Relaxed structures: TiCo2NiSi2

Films of TiCo2NiSi2 with (010) faces were cut to different thicknesses. Each has the bulk's composition, and bare surfaces. Indices refer to the conventional cell of the ordered crystal (P21/m). The in-plane lattice was held at the bulk's, and all atoms relaxed.

TiCo2NiSi2 (P21/m), relaxed in PBEsol:
{"group": "P2_1/m", "cell": {"a": 5.546, "b": 3.63, "c": 6.922, "beta": 91.16}, "sites": [["Co", "2e", 0.1702, 0.75, 0.5614], ["Co", "2e", 0.3509, 0.25, 0.0621], ["Ni", "2e", 0.0307, 0.75, 0.1902], ["Si", "2e", 0.2155, 0.25, 0.3673], ["Si", "2e", 0.2279, 0.75, 0.894], ["Ti", "2e", 0.4633, 0.25, 0.6965]]}

The (010) surface of TiCo2NiSi2 (P21/m), 3.6 Å film, relaxed in r2SCAN:
12
Lattice="6.912 -0.0103 0 -0.1193 5.6198 0 0 0 14.8141" pbc="T T F"
Co 2.618 4.131 6.384
Si 0.27 4.184 6.435
Co 0.87 1.954 6.458
Si 2.966 0.822 6.601
Ti 4.866 2.751 6.693
Ni 5.602 0.036 6.845
Ni 1.191 5.573 7.969
Ti 1.926 2.858 8.122
Si 3.826 4.787 8.213
Si 6.523 1.426 8.379
Co 4.175 1.478 8.43
Co 5.923 3.655 8.356

The (010) surface of TiCo2NiSi2 (P21/m), 3.6 Å film, relaxed in PBEsol:
12
Lattice="6.9222 -0.0005 0 -0.1116 5.5444 0 0 0 14.8141" pbc="T T F"
Co 2.648 4.017 6.421
Si 2.993 0.87 6.484
Co 0.881 2.006 6.502
Ti 4.914 2.755 6.612
Si 0.297 4.351 6.587
Ni 5.167 5.508 6.696
Ni 1.643 0.036 8.118
Si 6.514 1.193 8.227
Ti 1.897 2.789 8.202
Co 5.93 3.538 8.312
Si 3.817 4.674 8.33
Co 4.162 1.526 8.393

The (010) surface of TiCo2NiSi2 (P21/m), 5.4 Å film, relaxed in r2SCAN:
18
Lattice="6.912 -0.0103 0 -0.1193 5.6198 0 0 0 16.6281" pbc="T T F"
Si 2.513 1.005 6.4
Si 0.537 4.406 6.403
Co 0.548 2.115 6.506
Ti 4.762 2.634 6.645
Co 2.848 4.447 6.556
Ni 5.52 5.546 6.749
Ni 1.319 0.107 8.314
Co 3.851 1.015 8.314
Si 6.335 1.392 8.314
Ti 1.976 2.945 8.314
Co 6.331 3.65 8.314
Si 4.203 4.454 8.314
Ni 5.52 5.546 9.879
Ti 4.762 2.634 9.983
Co 0.548 2.115 10.123
Co 2.848 4.447 10.072
Si 2.513 1.005 10.229
Si 0.537 4.406 10.225

The (010) surface of TiCo2NiSi2 (P21/m), 5.4 Å film, relaxed in PBEsol:
18
Lattice="6.9222 -0.0005 0 -0.1116 5.5444 0 0 0 16.6281" pbc="T T F"
Si 2.591 1.042 6.395
Si 0.503 4.382 6.412
Co 0.544 2.043 6.517
Co 2.826 4.365 6.529
Ti 4.835 2.614 6.635
Ni 5.425 5.479 6.677
Ni 1.432 0.1 8.314
Co 3.901 1.055 8.314
Si 6.363 1.293 8.314
Ti 1.967 2.915 8.314
Co 6.339 3.615 8.314
Si 4.179 4.402 8.314
Ti 4.835 2.614 9.993
Ni 5.425 5.479 9.951
Co 0.544 2.043 10.111
Co 2.826 4.365 10.099
Si 2.591 1.042 10.233
Si 0.503 4.382 10.216

The (010) surface of TiCo2NiSi2 (P21/m), 7.3 Å film, relaxed in r2SCAN:
24
Lattice="6.912 -0.0103 0 -0.1193 5.6198 0 0 0 18.4422" pbc="T T F"
Si 2.325 0.966 6.309
Si 0.584 4.395 6.422
Co 0.452 2.118 6.543
Ti 4.721 2.735 6.637
Co 2.918 4.518 6.649
Ni 5.539 5.462 6.731
Co 3.768 0.997 8.077
Ti 1.992 2.946 8.211
Ni 1.21 0.141 8.33
Si 6.134 1.361 8.309
Co 6.346 3.641 8.316
Si 4.235 4.476 8.435
Si 2.558 1.133 10.007
Co 0.446 1.968 10.126
Si 0.658 4.248 10.133
Ni 5.583 5.469 10.112
Ti 4.801 2.664 10.232
Co 3.024 4.612 10.366
Ni 1.254 0.147 11.711
Co 3.875 1.092 11.793
Ti 2.071 2.875 11.805
Co 6.341 3.492 11.899
Si 6.209 1.215 12.02
Si 4.468 4.644 12.134

The (010) surface of TiCo2NiSi2 (P21/m), 7.3 Å film, relaxed in PBEsol:
24
Lattice="6.9222 -0.0005 0 -0.1116 5.5444 0 0 0 18.4422" pbc="T T F"
Si 2.384 1.008 6.318
Si 0.564 4.373 6.417
Co 0.444 2.071 6.547
Ti 4.759 2.684 6.621
Co 2.909 4.455 6.628
Ni 5.485 5.411 6.677
Co 3.798 1.003 8.111
Ti 1.991 2.929 8.218
Ni 1.281 0.135 8.334
Si 6.168 1.317 8.31
Co 6.366 3.617 8.308
Si 4.238 4.397 8.412
Si 2.573 1.147 10.03
Co 0.444 1.926 10.134
Si 0.643 4.227 10.132
Ni 5.53 5.409 10.109
Ti 4.819 2.614 10.224
Co 3.013 4.54 10.331
Ni 1.325 0.133 11.765
Co 3.902 1.089 11.814
Ti 2.051 2.86 11.821
Co 6.366 3.473 11.895
Si 6.246 1.17 12.025
Si 4.427 4.535 12.124
